Relaxed structures: SnBi4S7

A uniaxial stress strained SnBi4S7 along [100]. Positive strain is tensile. Indices refer to the conventional cell of the ordered crystal (Cm). The atoms and the rest of the lattice relaxed, so that the only stress is the imposed one.

SnBi4S7 (Cm), relaxed in HSE06 (VASP):
{"group": "Cm", "cell": {"a": 13.824, "b": 4.009, "c": 11.788, "beta": 102.9}, "sites": [["Bi", "2a", 0.0278, 0, 0.0294], ["Bi", "2a", 0.1209, 0, 0.4396], ["Bi", "2a", 0.137, 0.5, 0.761], ["Bi", "2a", 0.3191, 0, 0.1562], ["S", "2a", 0.0171, 0, 0.7962], ["S", "2a", 0.0237, 0.5, 0.5453], ["S", "2a", 0.1839, 0.5, 0.0268], ["S", "2a", 0.2276, 0.5, 0.3611], ["S", "2a", 0.2544, 0, 0.648], ["S", "2a", 0.3909, 0, 0.9693], ["S", "2a", 0.4515, 0.5, 0.2377], ["Sn", "2a", 0.3613, 0.5, 0.5652]]}

SnBi4S7 (Cm), relaxed in r2SCAN (VASP):
{"group": "Cm", "cell": {"a": 13.741, "b": 4.018, "c": 11.809, "beta": 103.37}, "sites": [["Bi", "2a", 0.0227, 0, 0.0289], ["Bi", "2a", 0.123, 0, 0.4378], ["Bi", "2a", 0.1408, 0.5, 0.7621], ["Bi", "2a", 0.315, 0, 0.1597], ["S", "2a", 0.0172, 0, 0.7943], ["S", "2a", 0.0239, 0.5, 0.5432], ["S", "2a", 0.1818, 0.5, 0.0281], ["S", "2a", 0.2287, 0.5, 0.3572], ["S", "2a", 0.2588, 0, 0.6503], ["S", "2a", 0.3841, 0, 0.9681], ["S", "2a", 0.4522, 0.5, 0.2385], ["Sn", "2a", 0.3669, 0.5, 0.5675]]}

SnBi4S7 (Cm), -1.5% uniaxial strain along [100], relaxed in HSE06 (VASP):
{"group": "Cm", "cell": {"a": 13.618, "b": 4.018, "c": 11.866, "beta": 103.04}, "sites": [["Bi", "2a", 0.025, 0, 0.0274], ["Bi", "2a", 0.1231, 0, 0.4391], ["Bi", "2a", 0.1384, 0.5, 0.7602], ["Bi", "2a", 0.3175, 0, 0.1563], ["S", "2a", 0.0165, 0, 0.7952], ["S", "2a", 0.0232, 0.5, 0.5457], ["S", "2a", 0.1822, 0.5, 0.0278], ["S", "2a", 0.2292, 0.5, 0.3621], ["S", "2a", 0.255, 0, 0.6491], ["S", "2a", 0.386, 0, 0.9681], ["S", "2a", 0.453, 0.5, 0.2354], ["Sn", "2a", 0.3661, 0.5, 0.5693]]}

SnBi4S7 (Cm), -1.5% uniaxial strain along [100], relaxed in PBEsol (VASP):
{"group": "Cm", "cell": {"a": 13.254, "b": 3.968, "c": 11.707, "beta": 104.31}, "sites": [["Bi", "2a", 0.0043, 0, 0.0195], ["Bi", "2a", 0.1294, 0, 0.4375], ["Bi", "2a", 0.1609, 0.5, 0.7755], ["Bi", "2a", 0.3031, 0, 0.1686], ["S", "2a", 0.0244, 0, 0.7898], ["S", "2a", 0.0335, 0.5, 0.5467], ["S", "2a", 0.1666, 0.5, 0.0314], ["S", "2a", 0.2338, 0.5, 0.3486], ["S", "2a", 0.2692, 0, 0.6534], ["S", "2a", 0.3568, 0, 0.9589], ["S", "2a", 0.4508, 0.5, 0.2356], ["Sn", "2a", 0.3825, 0.5, 0.5703]]}

SnBi4S7 (Cm), -1.5% uniaxial strain along [100], relaxed in r2SCAN (VASP):
{"group": "Cm", "cell": {"a": 13.538, "b": 4.028, "c": 11.892, "beta": 103.52}, "sites": [["Bi", "2a", 0.0194, 0, 0.0263], ["Bi", "2a", 0.1253, 0, 0.4373], ["Bi", "2a", 0.1434, 0.5, 0.7616], ["Bi", "2a", 0.3133, 0, 0.1595], ["S", "2a", 0.0173, 0, 0.7935], ["S", "2a", 0.0241, 0.5, 0.5443], ["S", "2a", 0.1791, 0.5, 0.0293], ["S", "2a", 0.2303, 0.5, 0.3582], ["S", "2a", 0.2594, 0, 0.6514], ["S", "2a", 0.3784, 0, 0.9666], ["S", "2a", 0.4534, 0.5, 0.2361], ["Sn", "2a", 0.372, 0.5, 0.5716]]}

SnBi4S7 (Cm), -3% uniaxial strain along [100], relaxed in HSE06 (VASP):
{"group": "Cm", "cell": {"a": 13.409, "b": 4.026, "c": 11.966, "beta": 103.2}, "sites": [["Bi", "2a", 0.0203, 0, 0.0252], ["Bi", "2a", 0.126, 0, 0.4384], ["Bi", "2a", 0.141, 0.5, 0.7594], ["Bi", "2a", 0.315, 0, 0.1564], ["S", "2a", 0.0168, 0, 0.7941], ["S", "2a", 0.0241, 0.5, 0.5467], ["S", "2a", 0.179, 0.5, 0.0305], ["S", "2a", 0.2315, 0.5, 0.3628], ["S", "2a", 0.256, 0, 0.6497], ["S", "2a", 0.379, 0, 0.9665], ["S", "2a", 0.4545, 0.5, 0.2325], ["Sn", "2a", 0.3719, 0.5, 0.5735]]}

SnBi4S7 (Cm), -3% uniaxial strain along [100], relaxed in PBEsol (VASP):
{"group": "Cm", "cell": {"a": 13.053, "b": 3.979, "c": 11.779, "beta": 104.48}, "sites": [["Bi", "2a", 0.0007, 0, 0.0155], ["Bi", "2a", 0.1303, 0, 0.4379], ["Bi", "2a", 0.1655, 0.5, 0.7781], ["Bi", "2a", 0.3014, 0, 0.1695], ["S", "2a", 0.0263, 0, 0.7897], ["S", "2a", 0.0354, 0.5, 0.548], ["S", "2a", 0.1628, 0.5, 0.0325], ["S", "2a", 0.2353, 0.5, 0.349], ["S", "2a", 0.2709, 0, 0.6541], ["S", "2a", 0.3496, 0, 0.957], ["S", "2a", 0.4517, 0.5, 0.2324], ["Sn", "2a", 0.3852, 0.5, 0.5719]]}

SnBi4S7 (Cm), -3% uniaxial strain along [100], relaxed in r2SCAN (VASP):
{"group": "Cm", "cell": {"a": 13.331, "b": 4.038, "c": 11.99, "beta": 103.68}, "sites": [["Bi", "2a", 0.0151, 0, 0.0231], ["Bi", "2a", 0.1275, 0, 0.4368], ["Bi", "2a", 0.1469, 0.5, 0.7617], ["Bi", "2a", 0.3112, 0, 0.1596], ["S", "2a", 0.0183, 0, 0.7928], ["S", "2a", 0.0256, 0.5, 0.5461], ["S", "2a", 0.1753, 0.5, 0.0317], ["S", "2a", 0.2323, 0.5, 0.3592], ["S", "2a", 0.2605, 0, 0.6519], ["S", "2a", 0.3712, 0, 0.9648], ["S", "2a", 0.4546, 0.5, 0.233], ["Sn", "2a", 0.3767, 0.5, 0.5751]]}

SnBi4S7 (Cm), -4.5% uniaxial strain along [100], relaxed in HSE06 (VASP):
{"group": "Cm", "cell": {"a": 13.201, "b": 4.034, "c": 12.065, "beta": 103.4}, "sites": [["Bi", "2a", 0.0152, 0, 0.022], ["Bi", "2a", 0.1284, 0, 0.4376], ["Bi", "2a", 0.145, 0.5, 0.7595], ["Bi", "2a", 0.3124, 0, 0.1569], ["S", "2a", 0.0183, 0, 0.7932], ["S", "2a", 0.0264, 0.5, 0.5486], ["S", "2a", 0.1748, 0.5, 0.0337], ["S", "2a", 0.2336, 0.5, 0.3632], ["S", "2a", 0.2576, 0, 0.6499], ["S", "2a", 0.3709, 0, 0.9648], ["S", "2a", 0.4556, 0.5, 0.2293], ["Sn", "2a", 0.377, 0.5, 0.5769]]}

SnBi4S7 (Cm), -4.5% uniaxial strain along [100], relaxed in PBEsol (VASP):
{"group": "Cm", "cell": {"a": 12.851, "b": 3.993, "c": 11.849, "beta": 104.48}, "sites": [["Bi", "2a", 0.1306, 0, 0.438], ["Bi", "2a", 0.1678, 0.5, 0.779], ["Bi", "2a", 0.3009, 0, 0.17], ["Bi", "2a", 0.499, 0.5, 0.013], ["S", "2a", 0.0265, 0, 0.7897], ["S", "2a", 0.0357, 0.5, 0.5484], ["S", "2a", 0.1613, 0.5, 0.0331], ["S", "2a", 0.2369, 0.5, 0.3499], ["S", "2a", 0.2712, 0, 0.6548], ["S", "2a", 0.3454, 0, 0.9561], ["S", "2a", 0.4533, 0.5, 0.2301], ["Sn", "2a", 0.3864, 0.5, 0.5735]]}

SnBi4S7 (Cm), -4.5% uniaxial strain along [100], relaxed in r2SCAN (VASP):
{"group": "Cm", "cell": {"a": 13.125, "b": 4.051, "c": 12.092, "beta": 103.86}, "sites": [["Bi", "2a", 0.011, 0, 0.0197], ["Bi", "2a", 0.129, 0, 0.4365], ["Bi", "2a", 0.1505, 0.5, 0.7619], ["Bi", "2a", 0.3095, 0, 0.1596], ["S", "2a", 0.0199, 0, 0.7925], ["S", "2a", 0.0275, 0.5, 0.5477], ["S", "2a", 0.1714, 0.5, 0.0346], ["S", "2a", 0.2345, 0.5, 0.3606], ["S", "2a", 0.2618, 0, 0.6521], ["S", "2a", 0.3639, 0, 0.963], ["S", "2a", 0.4561, 0.5, 0.2299], ["Sn", "2a", 0.3802, 0.5, 0.5777]]}

SnBi4S7 (Cm), -4.5% uniaxial strain along [100], other dimensions held, relaxed in HSE06 (VASP):
{"group": "Cm", "cell": {"a": 13.204, "b": 4.009, "c": 11.765, "beta": 102.28}, "sites": [["Bi", "2a", 0.0158, 0, 0.0246], ["Bi", "2a", 0.1275, 0, 0.4368], ["Bi", "2a", 0.1461, 0.5, 0.7642], ["Bi", "2a", 0.3102, 0, 0.1619], ["S", "2a", 0.0165, 0, 0.7917], ["S", "2a", 0.0277, 0.5, 0.5471], ["S", "2a", 0.1766, 0.5, 0.0309], ["S", "2a", 0.2333, 0.5, 0.3562], ["S", "2a", 0.2594, 0, 0.6498], ["S", "2a", 0.3741, 0, 0.9655], ["S", "2a", 0.4523, 0.5, 0.236], ["Sn", "2a", 0.3757, 0.5, 0.571]]}

SnBi4S7 (Cm), -4.5% uniaxial strain along [100], other dimensions held, relaxed in PBEsol (VASP):
{"group": "Cm", "cell": {"a": 12.851, "b": 3.963, "c": 11.593, "beta": 103.21}, "sites": [["Bi", "2a", 0.1292, 0, 0.4384], ["Bi", "2a", 0.1706, 0.5, 0.7849], ["Bi", "2a", 0.3007, 0, 0.174], ["Bi", "2a", 0.4987, 0.5, 0.0123], ["S", "2a", 0.0266, 0, 0.7865], ["S", "2a", 0.0367, 0.5, 0.5488], ["S", "2a", 0.1604, 0.5, 0.0348], ["S", "2a", 0.2367, 0.5, 0.3463], ["S", "2a", 0.2719, 0, 0.6535], ["S", "2a", 0.346, 0, 0.9532], ["S", "2a", 0.4525, 0.5, 0.2343], ["Sn", "2a", 0.3852, 0.5, 0.5688]]}

SnBi4S7 (Cm), -4.5% uniaxial strain along [100], other dimensions held, relaxed in r2SCAN (VASP):
{"group": "Cm", "cell": {"a": 13.126, "b": 4.019, "c": 11.772, "beta": 102.75}, "sites": [["Bi", "2a", 0.0113, 0, 0.0219], ["Bi", "2a", 0.128, 0, 0.4362], ["Bi", "2a", 0.1524, 0.5, 0.7678], ["Bi", "2a", 0.3074, 0, 0.165], ["S", "2a", 0.0183, 0, 0.7903], ["S", "2a", 0.029, 0.5, 0.5464], ["S", "2a", 0.1728, 0.5, 0.0318], ["S", "2a", 0.2333, 0.5, 0.3531], ["S", "2a", 0.2638, 0, 0.6521], ["S", "2a", 0.3667, 0, 0.9629], ["S", "2a", 0.453, 0.5, 0.2363], ["Sn", "2a", 0.3792, 0.5, 0.5719]]}
